Trigonal Zn2Ga3AlO8 from first principles

The starting structure is that of ZnGa2O4 (Fd-3m), with 1/4 of the Ga replaced by Al in one ordered arrangement.

We optimised the atoms and lattice with plane-wave PBEsol in Quantum ESPRESSO, keeping the symmetry. We then ran the hybrid PBE0@PBE (GPAW) and PBEsol+U (VASP; U = 5 eV on Zn d) on the result.

Computing times, on virtual CPUs of a shared server
Method | k-points | One run
PBEsol (Quantum ESPRESSO) | 5×5×5 | 2.2 min on 4 CPUs
PBEsol+U (VASP) | 5×5×5 | not given
mBJ (VASP) | 5×5×5 | not given
PBE0@PBE (GPAW) | 3×3×3 | not given
One run is the wall time to compute the 14-atom cell from scratch, at fixed geometry with those k-points, plus any analysis of its bands, orbitals and charges, which differs between methods.

In PBEsol, the valence edge lies off the points of symmetry and was only roughly located, which at times puts the hole mass 10% or more off.

The crystal is trigonal (R-3m). Its primitive cell in fractional coordinates:
a, b, c = 5.843, 5.843, 5.843 Å; α, β, γ = 60.35°, 60.35°, 60.35°
O 0.733 0.2863 0.733
O 0.267 0.267 0.7137
O 0.7137 0.267 0.267
O 0.2615 0.2615 0.2615
O 0.2863 0.733 0.733
O 0.7385 0.7385 0.7385
O 0.267 0.7137 0.267
O 0.733 0.733 0.2863
Al 0.5 0.5 0.5
Zn 0.1242 0.1242 0.1242
Zn 0.8758 0.8758 0.8758
Ga 0.5 0.5 0
Ga 0.5 0 0.5
Ga 0 0.5 0.5

Al has 6 O at 1.93 Å; Zn has 4 O at 1.96 to 1.97 Å; Ga has 6 O at 1.98 to 2.00 Å.

Property | PBEsol | PBE0@PBE | PBEsol+U
Band gap (eV) | 2.82 | 5.41 | 3.00
Formation energy (eV/atom) | −2.069 | n/a | n/a
Volume per atom (Å³) | 10.15 | n/a | n/a
Harmonic-mean electron mass (m_e) | 0.264 | n/a | 0.268
Harmonic-mean hole mass (m_e) | 1.89 | n/a | 2.10

In PBEsol the gap is indirect; the valence edge is mainly O p; the conduction edge is mainly Zn s, O s and Ga s.

A sample of this composition has been made, with a cell that fits Fd-3m (Finley et al., 2019).

At 0 K, the machine-learned potential SevenNet-0 finds no imaginary vibration at the zone centre.